Computed properties of MnCuAg2 (P4/mmm)

MnCuAg2 was built from MnCuZn2 (P4/mmm; itself made from MnZn by substitution) by replacing Zn by Ag.

Method
Structure relaxed by PBE in the program VASP. Relaxed separately: the machine-learned potential MACE-MPA-0.

Computing times, on virtual CPUs of a shared server
Method | k-points | One run
PBE (VASP) | 13×13×5 | 3.5 min on 1 CPU
MACE-MPA-0 | n/a | under 1 s on 1 CPU
One run is the wall time to compute the 4-atom cell from scratch, at fixed geometry with those k-points, plus any analysis of its bands, orbitals and charges, which differs between methods.

The density of states is a broadened average over interpolated bands, and can be 20% or more from the value at the Fermi level itself. In a related crystal, the mean Fermi velocity still moved on a denser k-mesh. The formation energy's elemental references include antiferromagnetic fcc Mn. The Fermi velocity is from interpolated bands, which at times puts it 10 to 20% too low. Bulk MnCuAg2 was computed with parallel spins. At its relaxed geometry under PBE, one antiparallel start ends about 80 meV per magnetic atom lower, so the moment, gap and stability given are not the ground state's.

Properties
Formation energy (eV/atom): PBE gives 0.202, MACE-MPA-0 gives 0.184
Spin moment per atom (μB): PBE gives 1.01
Volume per atom (Å³): PBE gives 15.77, MACE-MPA-0 gives 15.96
Bulk modulus (GPa): MACE-MPA-0 gives 97
Density of states at E_F (states/eV per atom): PBE gives 0.44
Mean Fermi velocity (10⁵ m/s): PBE gives 6.0

It has no band gap in PBE.

Stability
At 0 K, MACE-MPA-0 finds no imaginary vibration in a supercell of 64 atoms. In PBE it is unstable against its elements.

Structure
{"space_group": "P4/mmm (No. 123)", "abc_angstrom": [2.954, 2.954, 7.23], "angles": [90, 90, 90], "sites": [["Mn", "1a", 0, 0, 0], ["Cu", "1b", 0, 0, 0.5], ["Ag", "2h", 0.5, 0.5, 0.2608]]}